Relaxed structures: WMoS2Te2

One point defect at a time was put into WMoS2Te2: S vacancy (site 2 of 2); Te-on-W antisite. The perfect cell has 24 atoms. Its lattice was held, and the atoms relaxed.

WMoS2Te2 (Pmn21), relaxed in PBE+D3(BJ) (VASP):
{"group": "Pmn2_1", "cell": {"a": 3.273, "b": 5.96, "c": 13.727}, "sites": [["Mo", "2a", 0, 0.9492, 0.0139], ["S", "2a", 0, 0.2263, 0.8864], ["S", "2a", 0, 0.5635, 0.0935], ["Te", "2a", 0, 0.2859, 0.3842], ["Te", "2a", 0, 0.9463, 0.6629], ["W", "2a", 0, 0.6688, 0.5043]]}

A neutral S vacancy (site 2 of 2) in WMoS2Te2 (Pmn21), 24-atom cell, spin-polarized, relaxed in PBE+D3(BJ) (VASP):
23
Lattice="6.5463 0 0 3.2731 -5.9602 0 -3.2731 0 -13.7267" pbc="T T T"
W 1.741 -3.997 -13.725
W 4.805 -3.997 -13.725
Mo 0 -0.308 -13.6
Mo 3.273 -0.212 -13.524
S 3.273 -2.57 -12.42
Te 1.67 -5.627 -11.518
Te 4.876 -5.627 -11.518
Te 3.273 -4.266 -8.431
Te 6.546 -4.271 -8.436
S 1.637 -1.352 -8.405
S 4.909 -1.352 -8.405
W 0 -1.98 -6.787
W 3.273 -1.984 -6.788
Mo 1.636 -5.665 -6.65
Mo 4.91 -5.665 -6.65
S 1.635 -3.367 -5.562
S 4.911 -3.367 -5.562
Te 0 -0.331 -4.604
Te 3.273 -0.349 -4.609
S 6.546 -4.674 -1.626
Te 1.621 -1.708 -1.577
Te 4.925 -1.708 -1.577
S 3.273 -4.543 -1.547

A neutral Te-on-W antisite in WMoS2Te2 (Pmn21), 24-atom cell, relaxed in PBE+D3(BJ) (VASP):
24
Lattice="6.5463 0 0 3.2731 -5.9602 0 -3.2731 0 -13.7267" pbc="T T T"
Te 1.637 -3.965 -13.661
W 4.91 -3.811 -13.628
Mo 0.093 -0.253 -13.603
Mo 3.18 -0.253 -13.603
S -0.074 -2.407 -12.352
S 3.347 -2.407 -12.352
Te 4.91 -5.449 -11.496
Te -1.637 -0.268 -11.403
Te 3.256 -4.329 -8.449
Te 6.563 -4.329 -8.449
S 1.637 -1.41 -8.414
S 4.91 -1.431 -8.379
W 0.009 -2.043 -6.782
W 3.264 -2.043 -6.782
Mo 4.91 -5.717 -6.673
Mo 1.637 -5.728 -6.647
S 1.637 -3.427 -5.556
S 4.91 -3.426 -5.564
Te 0.009 -0.377 -4.622
Te 3.265 -0.377 -4.622
S 3.073 -4.543 -1.665
S 6.747 -4.543 -1.665
Te 4.91 -1.462 -1.723
Te 1.637 -1.565 -1.598
